Relaxed structures from a DFT study of Te on Ge's site in Ge (Fd-3m)

They can include metastable forms and reference structures, such as a clean host or a free molecule. Learned potentials proposed many of the starting structures, and made any amorphous part.

A periodic cell (Ge53Te), relaxed in r2SCAN:
54
Lattice="8.5147 -8.5147 0 8.5147 0 8.5147 0 -8.5147 8.5147" pbc="T T T"
Ge 7.763 -6.322 2.195
Ge 4.994 -3.518 2.164
Ge 2.197 -0.748 2.202
Ge 9.217 -10.659 3.568
Ge 6.369 -7.815 3.567
Ge 3.558 -4.956 3.562
Ge 7.816 -9.214 4.971
Ge 4.978 -6.371 4.98
Ge 10.657 -6.37 4.972
Ge 7.845 -3.573 4.95
Ge 2.145 -3.536 4.982
Ge 4.946 -0.67 4.954
Ge 9.209 -13.476 6.38
Ge 6.393 -10.635 6.396
Ge 12.08 -10.631 6.402
Ge 3.552 -7.821 6.38
Ge 9.236 -7.792 6.396
Ge 6.396 -4.951 6.399
Ge 7.072 -1.444 6.982
Ge 7.817 -12.049 7.814
Ge 4.981 -9.21 7.814
Ge 10.653 -9.214 7.804
Ge 7.815 -6.376 7.802
Ge 2.181 -6.333 7.768
Ge 13.483 -6.34 7.815
Ge 4.951 -3.563 7.829
Ge 10.689 -3.544 7.816
Te 9.009 -16.535 9.048
Ge 6.384 -13.447 9.243
Ge 3.581 -10.64 9.244
Ge 9.235 -10.627 9.238
Ge 14.925 -10.621 9.243
Ge 6.403 -7.793 9.239
Ge 12.07 -7.782 9.228
Ge 9.247 -4.959 9.227
Ge 12.066 -13.479 9.264
Ge 10.649 -12.052 10.643
Ge 13.488 -9.216 10.627
Ge 4.978 -6.378 10.645
Ge 7.816 -3.541 10.628
Ge 7.804 -9.225 10.653
Ge 10.652 -6.377 10.652
Ge 12.055 -16.274 12.068
Ge 9.265 -13.495 12.062
Ge 14.915 -13.458 12.055
Ge 6.407 -10.623 12.121
Ge 12.082 -10.63 12.054
Ge 9.23 -7.798 12.069
Ge 13.494 -12.049 13.471
Ge 10.648 -9.237 13.464
Ge 7.794 -6.379 13.463
Ge 14.861 -16.244 14.892
Ge 12.086 -13.457 14.915
Ge 9.298 -10.686 14.891

A periodic cell (Ge53Te, charge -2), relaxed in r2SCAN:
54
Lattice="8.5147 -8.5147 0 8.5147 0 8.5147 0 -8.5147 8.5147" pbc="T T T"
Ge 4.947 -3.609 2.086
Ge 2.23 -0.799 2.137
Ge 6.975 -5.566 2.813
Ge 9.252 -10.689 3.543
Ge 6.362 -7.808 3.55
Ge 3.553 -5.007 3.579
Ge 7.824 -9.236 4.912
Ge 10.677 -6.438 4.884
Ge 7.899 -3.58 4.917
Ge 5.027 -0.738 4.935
Ge 4.9 -6.462 5.045
Ge 2.129 -3.583 4.984
Ge 6.38 -10.633 6.338
Ge 6.396 -4.958 6.343
Ge 9.199 -13.517 6.391
Ge 12.093 -10.646 6.368
Ge 9.242 -7.816 6.354
Ge 3.46 -7.85 6.459
Ge 13.452 -6.439 7.676
Ge 10.615 -3.573 7.725
Ge 7.773 -12.066 7.761
Ge 4.943 -9.263 7.799
Ge 10.649 -9.239 7.781
Ge 7.804 -6.393 7.76
Ge 5.049 -3.502 7.784
Ge 2.128 -6.351 7.864
Ge 8.034 -0.51 7.886
Ge 6.305 -13.514 9.084
Ge 15.003 -10.544 9.143
Ge 12.127 -13.409 9.189
Ge 3.519 -10.722 9.188
Ge 9.212 -10.656 9.205
Ge 6.389 -7.823 9.193
Ge 12.073 -7.807 9.206
Ge 9.232 -4.986 9.202
Te 9.251 -15.819 9.956
Ge 10.663 -12.054 10.62
Ge 7.783 -9.25 10.634
Ge 13.518 -9.233 10.6
Ge 4.973 -6.386 10.6
Ge 10.64 -6.404 10.638
Ge 7.809 -3.531 10.585
Ge 12.132 -16.376 12.047
Ge 9.284 -13.565 11.965
Ge 14.919 -13.481 12.023
Ge 12.056 -10.607 12.045
Ge 6.393 -10.726 12.052
Ge 9.218 -7.832 12.068
Ge 13.474 -12.066 13.427
Ge 10.597 -9.279 13.511
Ge 7.775 -6.412 13.467
Ge 12.037 -13.51 14.835
Ge 14.937 -16.404 14.912
Ge 9.121 -10.66 14.948

A periodic cell (Ge53Te, charge -2, atomic moments summing to 1.1 μB), relaxed in r2SCAN:
54
Lattice="8.5147 -8.5147 0 8.5147 0 8.5147 0 -8.5147 8.5147" pbc="T T T"
Te 8.89 -7.531 1.441
Ge 4.998 -3.579 2.081
Ge 2.191 -0.774 2.09
Ge 6.971 -5.522 2.845
Ge 9.268 -10.671 3.534
Ge 6.399 -7.803 3.543
Ge 3.583 -4.979 3.562
Ge 7.843 -9.229 4.906
Ge 10.659 -6.425 4.899
Ge 4.997 -0.718 4.949
Ge 4.923 -6.452 5.014
Ge 2.137 -3.577 4.953
Ge 7.871 -3.511 5.003
Ge 6.411 -10.629 6.333
Ge 9.252 -13.517 6.385
Ge 12.082 -10.66 6.371
Ge 3.518 -7.828 6.441
Ge 9.242 -7.815 6.364
Ge 6.384 -4.963 6.366
Ge 7.819 -12.062 7.724
Ge 13.486 -6.399 7.719
Ge 4.977 -9.252 7.769
Ge 10.657 -9.236 7.785
Ge 7.812 -6.389 7.774
Ge 4.98 -3.559 7.805
Ge 10.677 -3.558 7.762
Ge 7.927 -0.598 7.84
Ge 2.009 -6.518 7.858
Ge 6.387 -13.479 9.101
Ge 12.025 -13.523 9.159
Ge 3.574 -10.673 9.212
Ge 9.222 -10.661 9.204
Ge 14.945 -10.606 9.157
Ge 6.398 -7.824 9.2
Ge 12.084 -7.798 9.201
Ge 9.25 -4.973 9.198
Ge 10.649 -12.092 10.608
Ge 7.805 -9.244 10.635
Ge 13.519 -9.22 10.604
Ge 4.956 -6.397 10.592
Ge 10.665 -6.383 10.633
Ge 7.823 -3.533 10.59
Ge 12.095 -16.364 12.04
Ge 14.916 -13.489 12.005
Ge 12.069 -10.639 12.021
Ge 9.24 -13.487 12.063
Ge 6.4 -10.682 12.073
Ge 9.245 -7.822 12.056
Ge 13.496 -12.067 13.427
Ge 7.811 -6.385 13.448
Ge 10.665 -9.25 13.477
Ge 12.058 -13.501 14.84
Ge 14.936 -16.343 14.889
Ge 9.237 -10.62 14.953

A periodic cell (Ge53Te, charge -4), relaxed in r2SCAN:
54
Lattice="8.5147 -8.5147 0 8.5147 0 8.5147 0 -8.5147 8.5147" pbc="T T T"
Ge 2.229 -0.812 2.023
Te 8.933 -7.486 2.075
Ge 5.043 -3.629 2.134
Ge 6.954 -5.519 2.766
Ge 9.316 -10.687 3.51
Ge 6.307 -7.761 3.586
Ge 3.561 -4.993 3.587
Ge 7.836 -9.215 4.836
Ge 10.625 -6.43 4.816
Ge 2.12 -3.592 4.986
Ge 5.026 -0.695 4.984
Ge 4.864 -6.458 5.087
Ge 7.873 -3.444 5.081
Ge 6.429 -10.631 6.281
Ge 9.231 -7.813 6.327
Ge 9.277 -13.586 6.397
Ge 12.112 -10.681 6.382
Ge 6.356 -4.938 6.394
Ge 3.446 -7.835 6.489
Ge 7.834 -12.067 7.662
Ge 4.973 -9.283 7.733
Ge 10.659 -9.231 7.75
Ge 13.492 -6.407 7.66
Ge 10.689 -3.559 7.721
Ge 7.809 -6.392 7.758
Ge 4.979 -3.554 7.896
Ge 1.713 -6.804 7.96
Ge 8.235 -0.274 7.972
Ge 6.38 -13.466 9.039
Ge 11.912 -13.644 9.052
Ge 15.074 -10.482 9.052
Ge 3.63 -10.746 9.209
Ge 9.222 -10.668 9.173
Ge 6.378 -7.833 9.177
Ge 12.096 -7.792 9.176
Ge 9.249 -4.959 9.178
Ge 10.651 -12.128 10.555
Ge 7.806 -9.243 10.615
Ge 13.558 -9.218 10.559
Ge 4.913 -6.404 10.555
Ge 10.659 -6.387 10.615
Ge 7.821 -3.494 10.557
Ge 14.903 -13.484 11.933
Ge 12.111 -16.417 12.021
Ge 12.073 -10.643 11.957
Ge 9.193 -13.39 12.1
Ge 6.411 -10.661 12.097
Ge 9.243 -7.824 12.056
Ge 13.489 -12.076 13.385
Ge 7.783 -6.359 13.413
Ge 10.681 -9.276 13.455
Ge 12.04 -13.532 14.791
Ge 15.014 -16.365 14.916
Ge 9.222 -10.539 15.016

A periodic cell (Ge53Te, charge -3, atomic moments summing to 0.6 μB), relaxed in r2SCAN:
54
Lattice="8.5147 -8.5147 0 8.5147 0 8.5147 0 -8.5147 8.5147" pbc="T T T"
Te 8.975 -7.414 1.883
Ge 4.988 -3.593 2.117
Ge 2.217 -0.79 2.075
Ge 6.936 -5.493 2.822
Ge 9.295 -10.689 3.534
Ge 6.356 -7.786 3.556
Ge 3.556 -4.991 3.585
Ge 7.845 -9.224 4.881
Ge 10.666 -6.418 4.873
Ge 2.118 -3.595 4.998
Ge 7.879 -3.487 5.021
Ge 5.013 -0.704 4.973
Ge 4.89 -6.455 5.058
Ge 6.412 -10.633 6.304
Ge 9.244 -7.805 6.348
Ge 9.235 -13.564 6.412
Ge 12.099 -10.669 6.381
Ge 6.373 -4.945 6.373
Ge 3.469 -7.839 6.468
Ge 7.809 -12.063 7.716
Ge 13.484 -6.412 7.681
Ge 10.67 -3.558 7.729
Ge 4.971 -9.273 7.755
Ge 10.658 -9.234 7.772
Ge 7.809 -6.386 7.764
Ge 5 -3.541 7.849
Ge 1.83 -6.684 7.94
Ge 8.152 -0.372 7.926
Ge 11.985 -13.576 9.084
Ge 6.341 -13.47 9.076
Ge 15.047 -10.515 9.074
Ge 3.582 -10.715 9.204
Ge 9.221 -10.663 9.196
Ge 6.385 -7.826 9.186
Ge 12.089 -7.793 9.192
Ge 9.247 -4.963 9.189
Ge 10.666 -12.108 10.571
Ge 7.801 -9.24 10.627
Ge 13.552 -9.223 10.564
Ge 4.937 -6.394 10.571
Ge 10.654 -6.387 10.626
Ge 7.822 -3.501 10.569
Ge 12.116 -16.387 12.039
Ge 14.915 -13.483 11.962
Ge 12.074 -10.631 11.981
Ge 9.244 -13.452 12.07
Ge 6.399 -10.67 12.083
Ge 9.237 -7.823 12.063
Ge 13.493 -12.068 13.392
Ge 7.781 -6.377 13.434
Ge 10.661 -9.275 13.468
Ge 12.06 -13.505 14.821
Ge 14.98 -16.371 14.915
Ge 9.2 -10.584 14.982

A periodic cell (Ge53Te, charge -1, atomic moments summing to 0.5 μB), relaxed in r2SCAN:
54
Lattice="8.5147 -8.5147 0 8.5147 0 8.5147 0 -8.5147 8.5147" pbc="T T T"
Ge 4.95 -3.564 2.081
Ge 2.221 -0.804 2.179
Ge 6.979 -5.561 2.852
Ge 6.402 -7.832 3.542
Ge 9.239 -10.696 3.566
Ge 3.577 -4.995 3.554
Ge 7.829 -9.246 4.94
Ge 10.677 -6.438 4.916
Ge 7.884 -3.574 4.935
Ge 5.02 -0.757 4.937
Ge 4.937 -6.443 5.006
Ge 2.163 -3.574 4.963
Ge 9.212 -13.479 6.37
Ge 6.382 -10.636 6.355
Ge 12.081 -10.64 6.379
Ge 3.513 -7.835 6.425
Ge 9.241 -7.819 6.37
Ge 6.404 -4.967 6.353
Ge 13.458 -6.408 7.722
Ge 7.793 -12.052 7.765
Ge 4.961 -9.244 7.795
Ge 10.649 -9.234 7.797
Ge 7.811 -6.393 7.772
Ge 2.151 -6.341 7.797
Ge 10.635 -3.565 7.759
Ge 5.015 -3.532 7.772
Ge 7.868 -0.649 7.813
Ge 6.331 -13.476 9.108
Ge 12.101 -13.433 9.214
Ge 3.53 -10.674 9.19
Ge 9.217 -10.652 9.215
Ge 14.926 -10.611 9.207
Ge 6.396 -7.815 9.201
Ge 12.07 -7.801 9.212
Ge 9.235 -4.983 9.206
Te 9.12 -16.015 9.704
Ge 10.65 -12.059 10.632
Ge 7.795 -9.239 10.632
Ge 13.49 -9.222 10.626
Ge 4.978 -6.387 10.608
Ge 10.649 -6.389 10.636
Ge 7.815 -3.55 10.607
Ge 9.28 -13.567 11.992
Ge 14.908 -13.479 12.04
Ge 6.412 -10.711 12.047
Ge 12.132 -16.352 12.065
Ge 12.056 -10.627 12.06
Ge 9.228 -7.819 12.055
Ge 13.48 -12.064 13.448
Ge 10.625 -9.243 13.489
Ge 7.803 -6.392 13.454
Ge 14.91 -16.339 14.88
Ge 12.046 -13.495 14.852
Ge 9.197 -10.654 14.924

A periodic cell (Ge53Te, charge +1, atomic moments summing to 0.5 μB), relaxed in r2SCAN:
54
Lattice="8.5147 -8.5147 0 8.5147 0 8.5147 0 -8.5147 8.5147" pbc="T T T"
Ge 4.97 -3.544 2.134
Ge 7.633 -6.197 2.236
Ge 2.316 -0.881 2.234
Ge 3.55 -4.965 3.547
Ge 9.216 -10.663 3.566
Ge 6.367 -7.815 3.566
Ge 7.812 -9.219 4.959
Ge 4.971 -6.375 4.958
Ge 10.637 -6.39 4.963
Ge 2.14 -3.545 4.958
Ge 7.796 -3.545 4.957
Ge 4.966 -0.717 4.958
Ge 9.199 -13.453 6.362
Ge 6.39 -10.638 6.385
Ge 12.059 -10.636 6.389
Ge 3.576 -7.83 6.362
Ge 9.224 -7.805 6.389
Ge 6.394 -4.969 6.388
Ge 7.675 -0.841 7.649
Ge 2.249 -6.266 7.677
Ge 7.802 -12.049 7.802
Ge 4.98 -9.226 7.801
Ge 10.642 -9.221 7.798
Ge 7.808 -6.387 7.798
Ge 13.47 -6.384 7.804
Ge 10.646 -3.559 7.803
Ge 4.966 -3.549 7.785
Te 9.208 -16.336 9.237
Ge 6.336 -13.429 9.206
Ge 3.6 -10.692 9.205
Ge 9.223 -10.636 9.223
Ge 6.393 -7.805 9.223
Ge 12.057 -7.804 9.225
Ge 9.227 -4.973 9.224
Ge 12.084 -13.459 9.267
Ge 14.88 -10.664 9.258
Ge 10.635 -12.046 10.643
Ge 7.805 -9.224 10.634
Ge 13.471 -9.216 10.64
Ge 4.983 -6.393 10.643
Ge 10.648 -6.382 10.637
Ge 7.814 -3.559 10.639
Ge 12.089 -16.305 12.086
Ge 9.236 -13.453 12.087
Ge 14.9 -13.476 12.072
Ge 6.39 -10.637 12.06
Ge 12.067 -10.646 12.072
Ge 9.226 -7.804 12.053
Ge 13.481 -12.063 13.487
Ge 10.641 -9.22 13.46
Ge 7.81 -6.388 13.46
Ge 14.87 -16.293 14.871
Ge 12.059 -13.486 14.902
Ge 9.252 -10.674 14.87

A periodic cell (Ge53Te), relaxed in r2SCAN:
54
Lattice="8.5147 -8.5147 0 8.5147 0 8.5147 0 -8.5147 8.5147" pbc="T T T"
Te 8.764 -8.273 1.217
Ge 4.974 -3.54 2.15
Ge 7.64 -6.134 2.267
Ge 2.379 -0.883 2.271
Ge 9.251 -10.701 3.578
Ge 6.334 -7.775 3.57
Ge 3.542 -4.969 3.566
Ge 7.84 -9.188 4.902
Ge 4.91 -6.398 4.999
Ge 10.656 -6.37 4.961
Ge 2.111 -3.609 5.008
Ge 7.79 -3.541 4.99
Ge 4.969 -0.723 4.992
Ge 6.426 -10.601 6.333
Ge 12.045 -10.663 6.39
Ge 9.234 -7.794 6.377
Ge 6.364 -4.98 6.387
Ge 9.225 -13.532 6.462
Ge 3.501 -7.799 6.454
Ge 7.646 -0.874 7.619
Ge 7.824 -12.016 7.758
Ge 5.01 -9.204 7.756
Ge 10.646 -9.216 7.789
Ge 7.81 -6.381 7.786
Ge 13.49 -6.357 7.801
Ge 4.89 -3.623 7.789
Ge 10.67 -3.541 7.799
Ge 1.95 -6.567 7.951
Ge 11.981 -13.561 9.222
Ge 6.365 -13.375 9.188
Ge 3.653 -10.667 9.186
Ge 14.819 -10.725 9.19
Ge 9.227 -10.626 9.225
Ge 6.401 -7.801 9.223
Ge 12.065 -7.787 9.208
Ge 9.239 -4.963 9.208
Ge 10.656 -12.044 10.623
Ge 7.812 -9.214 10.643
Ge 13.489 -9.211 10.602
Ge 4.983 -6.374 10.624
Ge 10.65 -6.377 10.631
Ge 7.816 -3.541 10.605
Ge 14.919 -13.467 12.046
Ge 12.08 -10.624 12.043
Ge 12.131 -16.292 12.103
Ge 9.25 -13.409 12.103
Ge 6.398 -10.629 12.077
Ge 9.234 -7.795 12.064
Ge 13.506 -12.037 13.449
Ge 10.674 -9.205 13.462
Ge 7.823 -6.36 13.463
Ge 14.887 -16.28 14.863
Ge 12.09 -13.455 14.881
Ge 9.267 -10.659 14.857

A periodic cell (Ge53Te, charge -1, atomic moments summing to 0.6 μB), relaxed in r2SCAN:
54
Lattice="8.5147 -8.5147 0 8.5147 0 8.5147 0 -8.5147 8.5147" pbc="T T T"
Te 8.825 -8.231 0.686
Ge 7.729 -6.302 2.157
Ge 5.001 -3.513 2.166
Ge 2.22 -0.795 2.177
Ge 9.245 -10.675 3.573
Ge 6.361 -7.785 3.562
Ge 3.562 -4.953 3.564
Ge 7.824 -9.204 4.932
Ge 10.657 -6.366 4.946
Ge 7.841 -3.58 4.943
Ge 4.935 -0.67 4.949
Ge 4.967 -6.369 4.992
Ge 2.149 -3.552 4.999
Ge 9.227 -13.486 6.413
Ge 6.406 -10.617 6.369
Ge 12.085 -10.639 6.41
Ge 3.538 -7.798 6.407
Ge 9.238 -7.79 6.378
Ge 6.388 -4.945 6.406
Ge 7.053 -1.465 6.936
Ge 7.819 -12.033 7.783
Ge 4.989 -9.206 7.783
Ge 10.656 -9.207 7.795
Ge 7.82 -6.373 7.794
Ge 13.491 -6.321 7.807
Ge 10.706 -3.539 7.808
Ge 2.064 -6.447 7.858
Ge 4.944 -3.572 7.857
Ge 6.378 -13.406 9.232
Ge 3.621 -10.65 9.233
Ge 9.236 -10.625 9.229
Ge 14.945 -10.603 9.241
Ge 6.399 -7.79 9.228
Ge 12.075 -7.771 9.218
Ge 9.256 -4.956 9.22
Ge 12.028 -13.512 9.251
Ge 10.652 -12.055 10.636
Ge 7.81 -9.214 10.644
Ge 13.489 -9.204 10.624
Ge 4.97 -6.375 10.636
Ge 7.826 -3.543 10.629
Ge 10.654 -6.375 10.652
Ge 12.047 -16.292 12.048
Ge 9.244 -13.498 12.04
Ge 14.917 -13.463 12.045
Ge 12.08 -10.625 12.043
Ge 6.413 -10.614 12.117
Ge 9.232 -7.795 12.076
Ge 13.502 -12.04 13.455
Ge 10.666 -9.226 13.469
Ge 7.803 -6.36 13.469
Ge 14.861 -16.24 14.877
Ge 12.089 -13.454 14.89
Ge 9.303 -10.69 14.874

A periodic cell (Ge127Te, charge +1, atomic moments summing to 0.5 μB), relaxed in r2SCAN:
128
Lattice="11.353 -11.353 0 11.353 0 11.353 0 -11.353 11.353" pbc="T T T"
Ge 7.784 -6.364 2.135
Ge 4.99 -3.568 2.135
Ge 10.459 -9.025 2.269
Ge 2.326 -0.894 2.268
Ge 12.052 -13.518 3.582
Ge 9.187 -10.653 3.58
Ge 6.383 -7.804 3.551
Ge 3.549 -4.969 3.551
Ge 10.651 -12.054 4.969
Ge 7.79 -9.215 4.981
Ge 13.476 -9.23 4.973
Ge 4.966 -6.387 4.968
Ge 10.635 -6.369 4.983
Ge 2.138 -3.563 4.981
Ge 7.807 -3.546 4.968
Ge 4.984 -0.718 4.982
Ge 12.059 -16.321 6.394
Ge 9.226 -13.48 6.385
Ge 14.9 -13.481 6.393
Ge 6.385 -10.647 6.394
Ge 12.063 -10.644 6.398
Ge 3.546 -7.807 6.39
Ge 9.225 -7.806 6.394
Ge 6.386 -4.967 6.389
Ge 10.645 -14.895 7.801
Ge 7.811 -12.062 7.802
Ge 13.483 -12.064 7.808
Ge 4.976 -9.218 7.798
Ge 10.643 -9.223 7.808
Ge 16.316 -9.225 7.802
Ge 2.135 -6.378 7.798
Ge 7.803 -6.386 7.803
Ge 13.481 -6.39 7.802
Ge 10.636 -3.56 7.794
Ge 4.968 -3.55 7.803
Ge 7.792 -0.718 7.793
Ge 12.03 -19.128 9.198
Ge 9.217 -16.308 9.22
Ge 14.9 -16.317 9.23
Ge 6.397 -13.489 9.221
Ge 12.059 -13.479 9.229
Ge 17.734 -13.482 9.23
Ge 3.578 -10.676 9.198
Ge 9.227 -10.647 9.229
Ge 14.898 -10.641 9.228
Ge 6.389 -7.806 9.23
Ge 12.066 -7.809 9.229
Ge 9.223 -4.972 9.229
Ge 2.253 -9.101 10.51
Ge 10.505 -0.849 10.482
Ge 10.639 -17.715 10.643
Ge 7.803 -14.903 10.647
Ge 13.483 -14.894 10.64
Ge 4.992 -12.067 10.643
Ge 10.643 -12.063 10.645
Ge 16.313 -12.064 10.639
Ge 7.812 -9.223 10.639
Ge 13.482 -9.226 10.644
Ge 19.135 -9.222 10.643
Ge 4.976 -6.378 10.638
Ge 10.643 -6.393 10.639
Ge 16.32 -6.387 10.645
Ge 7.793 -3.56 10.636
Ge 13.485 -3.571 10.642
Ge 9.162 -19.096 12.038
Ge 3.611 -13.543 12.039
Te 12.048 -22.011 12.085
Ge 14.926 -19.134 12.1
Ge 6.383 -16.323 12.068
Ge 12.061 -16.305 12.065
Ge 17.738 -16.321 12.077
Ge 9.223 -13.483 12.066
Ge 14.899 -13.48 12.068
Ge 20.549 -13.51 12.093
Ge 6.402 -10.645 12.065
Ge 12.062 -10.644 12.067
Ge 17.723 -10.642 12.064
Ge 9.227 -7.808 12.068
Ge 14.9 -7.806 12.064
Ge 12.064 -4.982 12.064
Ge 13.475 -17.719 13.483
Ge 10.64 -14.896 13.485
Ge 16.317 -14.897 13.482
Ge 7.811 -12.065 13.485
Ge 13.479 -12.062 13.481
Ge 19.141 -12.055 13.479
Ge 4.988 -9.231 13.482
Ge 10.645 -9.227 13.481
Ge 16.315 -9.22 13.484
Ge 7.81 -6.389 13.482
Ge 13.486 -6.39 13.483
Ge 10.652 -3.564 13.479
Ge 14.944 -21.984 14.94
Ge 17.744 -19.156 14.911
Ge 12.076 -19.114 14.941
Ge 9.223 -16.318 14.905
Ge 14.903 -16.315 14.912
Ge 20.577 -16.323 14.909
Ge 6.389 -13.482 14.904
Ge 12.064 -13.483 14.906
Ge 17.737 -13.484 14.91
Ge 9.224 -10.642 14.906
Ge 14.9 -10.646 14.903
Ge 12.062 -7.806 14.903
Ge 16.32 -17.739 16.32
Ge 13.478 -14.902 16.321
Ge 19.16 -14.901 16.319
Ge 10.64 -12.066 16.314
Ge 16.321 -12.059 16.319
Ge 7.805 -9.228 16.321
Ge 13.485 -9.222 16.313
Ge 10.648 -6.386 16.318
Ge 17.737 -21.994 17.748
Ge 14.902 -19.157 17.742
Ge 20.572 -19.152 17.736
Ge 12.064 -16.322 17.748
Ge 17.74 -16.32 17.742
Ge 9.226 -13.48 17.744
Ge 14.907 -13.488 17.736
Ge 12.063 -10.644 17.726
Ge 13.481 -12.062 19.134
Ge 10.644 -9.226 19.135
Ge 19.158 -17.738 19.157
Ge 16.322 -14.902 19.156
Ge 20.539 -21.968 20.54
Ge 12.092 -13.521 20.54
Ge 17.729 -19.152 20.573
Ge 14.908 -16.33 20.573

A periodic cell (Ge127Te, charge +2), relaxed in r2SCAN:
128
Lattice="11.353 -11.353 0 11.353 0 11.353 0 -11.353 11.353" pbc="T T T"
Ge 7.791 -6.372 2.147
Ge 4.984 -3.565 2.147
Ge 10.495 -9.076 2.279
Ge 2.28 -0.86 2.282
Ge 6.376 -7.809 3.547
Ge 3.544 -4.977 3.546
Ge 12.024 -13.522 3.592
Ge 9.185 -10.683 3.59
Ge 10.643 -12.064 5.001
Ge 7.792 -9.211 4.983
Ge 13.482 -9.226 5
Ge 4.971 -6.383 4.968
Ge 10.63 -6.373 4.983
Ge 2.144 -3.564 4.985
Ge 7.804 -3.552 4.968
Ge 4.983 -0.726 4.985
Ge 12.05 -16.317 6.388
Ge 9.215 -13.491 6.399
Ge 14.897 -13.479 6.396
Ge 6.389 -10.655 6.386
Ge 12.062 -10.644 6.409
Ge 3.549 -7.804 6.376
Ge 9.227 -7.809 6.396
Ge 6.387 -4.967 6.386
Ge 10.646 -14.898 7.816
Ge 7.809 -12.061 7.815
Ge 13.484 -12.065 7.819
Ge 4.985 -9.211 7.789
Ge 10.642 -9.224 7.819
Ge 16.315 -9.228 7.815
Ge 2.145 -6.369 7.789
Ge 7.805 -6.386 7.803
Ge 13.479 -6.391 7.816
Ge 4.97 -3.55 7.803
Ge 10.629 -3.567 7.789
Ge 7.787 -0.725 7.789
Ge 12.027 -19.115 9.183
Ge 9.215 -16.312 9.223
Ge 14.901 -16.311 9.225
Ge 6.393 -13.489 9.223
Ge 12.06 -13.479 9.232
Ge 17.729 -13.481 9.226
Ge 3.591 -10.679 9.184
Ge 9.227 -10.646 9.232
Ge 14.897 -10.641 9.232
Ge 6.395 -7.806 9.226
Ge 12.064 -7.809 9.232
Ge 9.225 -4.976 9.226
Ge 2.276 -9.077 10.497
Ge 10.496 -0.856 10.497
Ge 10.647 -17.712 10.649
Ge 13.487 -14.893 10.644
Ge 16.311 -12.067 10.645
Ge 7.815 -9.22 10.644
Ge 19.129 -9.229 10.649
Ge 4.983 -6.371 10.631
Ge 10.64 -6.396 10.645
Ge 7.79 -3.565 10.631
Ge 13.477 -3.575 10.65
Ge 7.81 -14.897 10.654
Ge 4.996 -12.059 10.65
Ge 10.647 -12.061 10.652
Ge 13.479 -9.228 10.652
Ge 16.314 -6.392 10.654
Ge 9.183 -19.117 12.026
Ge 3.589 -13.523 12.028
Te 12.065 -22 12.075
Ge 14.941 -19.117 12.101
Ge 6.386 -16.321 12.054
Ge 12.065 -16.301 12.065
Ge 17.739 -16.32 12.075
Ge 9.229 -13.477 12.065
Ge 14.898 -13.48 12.069
Ge 20.536 -13.522 12.101
Ge 6.407 -10.64 12.065
Ge 12.063 -10.644 12.067
Ge 17.719 -10.647 12.066
Ge 9.227 -7.808 12.07
Ge 14.895 -7.81 12.066
Ge 12.059 -4.986 12.066
Ge 13.483 -17.712 13.485
Ge 10.647 -14.891 13.487
Ge 16.316 -14.9 13.484
Ge 7.817 -12.061 13.487
Ge 13.479 -12.063 13.483
Ge 19.13 -12.065 13.486
Ge 4.995 -9.224 13.485
Ge 10.648 -9.228 13.484
Ge 16.31 -9.228 13.488
Ge 7.809 -6.391 13.484
Ge 13.48 -6.397 13.488
Ge 10.643 -3.575 13.485
Ge 14.942 -21.958 14.945
Ge 17.746 -19.15 14.913
Ge 12.101 -19.119 14.944
Ge 9.229 -16.31 14.899
Ge 14.907 -16.312 14.914
Ge 20.568 -16.328 14.912
Ge 6.396 -13.478 14.899
Ge 12.066 -13.478 14.904
Ge 17.729 -13.491 14.913
Ge 9.229 -10.639 14.903
Ge 14.896 -10.649 14.902
Ge 12.058 -7.809 14.903
Ge 16.322 -17.738 16.328
Ge 13.48 -14.897 16.324
Ge 19.156 -14.904 16.328
Ge 10.642 -12.065 16.316
Ge 16.315 -12.062 16.323
Ge 7.811 -9.226 16.323
Ge 13.485 -9.223 16.316
Ge 10.645 -6.391 16.322
Ge 17.736 -21.984 17.74
Ge 20.569 -19.15 17.739
Ge 12.074 -16.324 17.74
Ge 17.738 -16.32 17.747
Ge 9.224 -13.482 17.73
Ge 14.908 -13.489 17.74
Ge 12.063 -10.643 17.723
Ge 14.908 -19.15 17.751
Ge 13.479 -12.061 19.136
Ge 10.646 -9.228 19.135
Ge 19.156 -17.739 19.166
Ge 16.32 -14.903 19.167
Ge 20.533 -21.96 20.536
Ge 12.096 -13.525 20.537
Ge 17.729 -19.151 20.576
Ge 14.906 -16.328 20.577
